Relaxed structures: RhO2

In RhO2, a fraction x of the Rh atoms was replaced by Ir. Every composition used one cell of 6 atoms with 2 of these sites, and the atoms and the lattice relaxed.

RhO2 (P42/mnm), relaxed in PBE (VASP):
{"group": "P4_2/mnm", "cell": {"a": 4.528, "c": 3.11}, "sites": [["O", "4f", 0.1931, 0.8069, 0.5], ["Rh", "2a", 0, 0, 0]]}

RhO2 (P42/mnm), relaxed in RPBE (SIESTA):
{"group": "P4_2/mnm", "cell": {"a": 4.562, "c": 3.135}, "sites": [["O", "4f", 0.193, 0.807, 0.5], ["Rh", "2a", 0, 0, 0]]}

IrRhO4 (Cmmm), relaxed in RPBE (SIESTA):
{"group": "Cmmm", "cell": {"a": 6.412, "b": 6.488, "c": 3.165}, "sites": [["Ir", "2a", 0, 0, 0], ["O", "4g", 0.1962, 0.5, 0], ["O", "4j", 0, 0.1896, 0.5], ["Rh", "2c", 0, 0.5, 0.5]]}
